Crystal record: LuLaTa2O8 (P2)

LuLaTa2O8 was built from LuScTa2O8 (P2; itself made from LuTaO4 by substitution) by replacing Sc by La.

How was it computed?
PBEsol: plane-wave DFT (VASP), gave the structure
HSE06: hybrid DFT (VASP), at the PBEsol geometry
SevenNet-l3i5: machine-learned potential, relaxed for itself

Computing times, on virtual CPUs of a shared server
Method | k-points | One run
PBEsol (VASP) | 5×4×5 | 5.1 min on 2 CPUs
r2SCAN (VASP) | 5×4×5 | 3.3 min on 12 CPUs
HSE06 (VASP) | 3×3×3 | 21 min on 8 CPUs
SevenNet-l3i5 | n/a | 1.2 s on 1 CPU
One run is the wall time to compute the 12-atom cell from scratch, at fixed geometry with those k-points, plus any analysis of its bands, orbitals and charges, which differs between methods.

PBEsol (VASP): With the Lu_3 pseudopotential, Lu's bonds to O and F come out up to about 1% shorter than in all-electron runs with the same functional, and volumes up to 4% smaller. In PBEsol, the conduction edge lies off the points of symmetry and was only roughly located, which at times puts the electron mass 10% or more off.

Where are the atoms?
The crystal is monoclinic (P2). Its primitive cell in extended XYZ format, in Å:
12
Lattice="-0.4048 0 -5.1372 0 5.5339 0 5.334 0 0.2021" pbc="T T T"
O 3.727 2.436 -3.548
O 1.202 2.436 -1.387
O 3.912 3.168 -1.216
O 1.017 3.168 -3.719
O 1.719 4.991 -1.215
O 3.21 4.991 -3.72
O 0.393 0.457 -3.826
O 4.536 0.457 -1.109
La 2.667 1.285 0.101
Lu 0 4.274 0
Ta -0.202 1.728 -2.569
Ta 2.465 3.813 -2.468

La has 8 O at 2.38 to 2.61 Å; Lu has 8 O at 2.22 to 2.60 Å; Ta has 6 O at 1.87 to 2.21 Å.

What does the calculation predict?
Property | Method and value
Band gap (eV) | PBEsol gives 3.91, HSE06 gives 5.53
Formation energy (eV/atom) | PBEsol gives −3.345, SevenNet-l3i5 gives −3.252
Volume per atom (Å³) | PBEsol gives 12.60, SevenNet-l3i5 gives 13.28
Bulk modulus (GPa) | SevenNet-l3i5 gives 102
Harmonic-mean electron mass (m_e) | PBEsol gives 1.769

In PBEsol the gap is indirect; the valence edge is mainly O p; the conduction edge is mainly Ta d.

What is known of its stability?
At 0 K, SevenNet-l3i5 finds no imaginary vibration in a supercell of 48 atoms.